Crystal record: BaCaPd2Si2 (P4mm)

This crystal was derived from BaCaNi2Si2 (P4mm) by replacing Ni by Pd.

Structure relaxed by r2SCAN in the program VASP. Also run on that structure: the hybrid HSE06 (VASP). Relaxed separately: PBEsol (VASP) and the machine-learned potential MACE-MPA-0.

Computing times, on virtual CPUs of a shared Intel Xeon server
Method | k-points | One run
r2SCAN (VASP) | 9×9×5 | not given
r2SCAN (GPAW) | 9×9×5 | 3.2 min on 6 CPUs
PBEsol (VASP) | 9×9×5 | not given
LAK (VASP) | 9×9×5 | not given
OFR2 (VASP) | 9×9×5 | not given
HSE06 (VASP) | 8×8×4 | not given
MACE-MPA-0 | n/a | under 1 s on 1 CPU
One run is the wall time to compute the 6-atom cell from scratch, at fixed geometry with those k-points, plus any analysis of its bands, orbitals and charges, which differs between methods. HSE06 (VASP) takes its exact exchange from every second k-point along each axis.

HSE06 tends to make a metal's bands too wide and its moments too large, so a GGA is often nearer to measurement. The density of states is a broadened average over interpolated bands, and can be 20% or more from the value at the Fermi level itself.

Formation energy (eV/atom): r2SCAN gives −0.659, PBEsol gives −0.677, MACE-MPA-0 gives −0.637
Volume per atom (Å³): r2SCAN gives 23.45, PBEsol gives 22.56, MACE-MPA-0 gives 23.53
Bulk modulus (GPa): MACE-MPA-0 gives 33
Density of states at E_F (states/eV per atom): r2SCAN gives 0.64, HSE06 gives 0.51, PBEsol gives 0.67

It has no band gap in r2SCAN. It has none in HSE06 either.

At 0 K, MACE-MPA-0 finds no imaginary vibration in a supercell of 24 atoms.

data_BaCaPd2Si2
_symmetry_space_group_name_H-M 'P4mm'
_symmetry_Int_Tables_number 99
_cell_length_a 4.335
_cell_length_b 4.335
_cell_length_c 7.487
_cell_angle_alpha 90
_cell_angle_beta 90
_cell_angle_gamma 90
loop_
_atom_site_label
_atom_site_fract_x
_atom_site_fract_y
_atom_site_fract_z
Si1 0 0 0.5043
Si2 0.5 0.5 0.8303
Ca1 0.5 0.5 0.384
Pd1 0 0.5 0.6689
Ba1 0 0 0.0233